Magnetic moments of Li3LuV4O12 (P1)

The starting structure is that of LuFe4Cu3O12 (Im-3), with Fe replaced by V, and Cu replaced by Li. With the Lu_3 pseudopotential, Lu's bonds to O and F come out up to about 1% shorter than in all-electron runs with the same functional, and volumes up to 4% smaller.

Method
VASP relaxed the atoms and the lattice in PBE+U, with PBE PAW potentials (Li_sv, O, V_pv, Lu_3), a 520 eV cutoff, Gaussian smearing of 0.05 eV, U = 3.25 eV on V d and 5×5×5 k-points along the computed cell's own vectors. r2SCAN was run once at that geometry, with no U, from the same starting spins. The spins are collinear and spin–orbit coupling is left out, so no moment has an orbital part. An atom's moment is the part within a sphere round it, so the atoms' moments needn't add up to the cell's. In a test, such moments on V to Ni lay typically 0.2 to 0.4 μB from measured ordered moments. In a test, a search of spin orders like the one below ended with antiparallel spins for three in four known antiferromagnets, and with parallel ones for seven in eight ferromagnets.

Computing times, on virtual CPUs of a shared Intel Xeon server
Method | k-points | Work | Runs | Total CPU time
PBE+U (VASP) | 5×5×5 | 1 cell of 20 atoms, relaxed | 26 | 37 h
r2SCAN (VASP) | 5×5×5 | 1 cell of 20 atoms, fixed geometry | 1 | 1.7 h
A total includes any relaxation, mostly from another method's geometry, and further runs for band edges, spin states, other properties or references, whose cells and meshes can differ.

The PBE+U formation energy is against the pure elements, each relaxed by the same method but with no U on V. It includes the fitted corrections of Wang et al. (2021) that the Materials Project uses: −0.687 eV for each O and −1.700 eV for each V. In a test on known compounds, such values lay typically 0.05 eV per atom from measured enthalpies, and over 0.18 in one case of ten. It doesn't show whether the crystal is stable against other compounds.

Results
Net spin moment of the 20-atom cell: PBE+U gives 2.00 μB, r2SCAN gives 2.00 μB
Formation energy: PBE+U gives −2.601 eV/atom
Volume: PBE+U gives 10.00 Å³ per atom

In PBE+U the state given has parallel spins, and a gap at the computed k-points. Its spins started with sizes of 3 μB on V. The crystal was first relaxed from a start with parallel spins, and two other patterns of signs were then tried at that geometry. The first state was taken further. The nearest other had antiparallel spins that cancel, and lay 37 meV per atom of V above it. An order that wasn't tried may lie lower. While the symmetry was kept, the lowest of these states had partly filled d levels and no gap. So it was relaxed again with no symmetry, which lets the d orbitals fill otherwise. That lowered it by 29 meV per atom, and gave the structure and values here. The orders weren't compared again. Any distortions of under 0.02 Å were then averaged out. The crystal started in the space group Im-3 and ended in P1. That change may belong to this one state at 0 K, and need not be seen in a sample.

Structure
The crystal is triclinic, P1 (No. 1), with a = 6.330 Å, b = 6.359 Å, c = 6.402 Å, α = 109.0°, β = 109.4°, γ = 109.4°. These and the sites are of the conventional cell, and the computed one has 20 atoms.

Element | Site | Position | Spin moment in PBE+U (μB) | Spin moment in r2SCAN (μB)
Li | 1a | 0.0306, 0.4959, 0.5274 | 0.00 | 0.00
Li | 1a | 0.5098, 0.0142, 0.5025 | 0.00 | 0.00
Li | 1a | 0.4962, 0.5358, 0.0361 | 0.00 | 0.00
O | 1a | 0.4678, 0.2806, 0.1640 | −0.01 | −0.01
O | 1a | 0.5092, 0.6909, 0.8032 | −0.01 | −0.01
O | 1a | 0.8929, 0.7046, 0.1638 | −0.04 | −0.05
O | 1a | 0.0948, 0.2859, 0.8088 | −0.03 | −0.05
O | 1a | 0.8038, 0.0953, 0.2828 | −0.01 | −0.01
O | 1a | 0.1780, 0.8837, 0.6952 | −0.06 | −0.07
O | 1a | 0.7925, 0.4993, 0.6791 | −0.02 | −0.04
O | 1a | 0.1799, 0.4602, 0.2833 | 0.00 | 0.00
O | 1a | 0.6834, 0.7914, 0.4957 | −0.02 | −0.02
O | 1a | 0.2834, 0.1775, 0.4549 | 0.00 | 0.00
O | 1a | 0.2927, 0.8110, 0.0870 | −0.02 | −0.03
O | 1a | 0.6995, 0.1599, 0.8868 | −0.01 | −0.01
V | 1a | 0.5150, 0.0252, 0.0255 | 0.07 | 0.17
V | 1a | 0.5122, 0.5230, 0.5287 | 0.11 | 0.22
V | 1a | 0.0114, 0.9887, 0.5094 | 0.98 | 0.87
V | 1a | 0.9944, 0.4964, 0.9956 | 0.99 | 0.93
Lu | 1a | 0.0273, 0.0380, 0.0437 | 0.00 | 0.00